Relaxed structures: NiFe

The outermost plane of Fe on both faces of a (001) film of NiFe was replaced by Mn or Ru. The film has 8 atoms in its cell. They relaxed, at the in-plane lattice that an earlier step gave it.

A (001) film of NiFe, about 8 Å thick ({311} on the underlying cubic axes), spin-polarized, relaxed in PBEsol (VASP):
8
Lattice="4.2814 0 0 -0.7164 2.3709 0 0 0 20.3215" pbc="T T F"
Fe 2.128 1.937 6.593
Ni 0.01 1.297 7.426
Ni 2.097 0.634 8.623
Fe 3.546 2.365 9.535
Fe 1.413 1.721 10.786
Ni 3.579 1.081 11.699
Ni 1.384 0.418 12.895
Fe 2.831 2.149 13.728

A (001) film of NiFe, about 8 Å thick ({311} on the underlying cubic axes), with Mn for the outermost Fe, spin-polarized, relaxed in PBEsol (VASP):
8
Lattice="4.2814 0 0 -0.7164 2.3709 0 0 0 20.136" pbc="T T F"
Mn 2.175 1.951 6.427
Ni 0.034 1.304 7.363
Ni 2.102 0.635 8.529
Fe 3.548 2.366 9.449
Fe 1.411 1.72 10.686
Ni 3.573 1.08 11.607
Ni 1.36 0.411 12.773
Mn 2.784 2.135 13.709

A (001) film of NiFe, about 8 Å thick ({311} on the underlying cubic axes), with Ru for the outermost Fe, spin-polarized, relaxed in PBEsol (VASP):
8
Lattice="4.2814 0 0 -0.7164 2.3709 0 0 0 20.136" pbc="T T F"
Ru 2.105 1.93 6.357
Ni -0.01 1.291 7.31
Ni 2.098 0.634 8.506
Fe 3.556 2.368 9.46
Fe 1.403 1.717 10.676
Ni 3.577 1.081 11.63
Ni 1.404 0.424 12.826
Ru 2.854 2.156 13.779
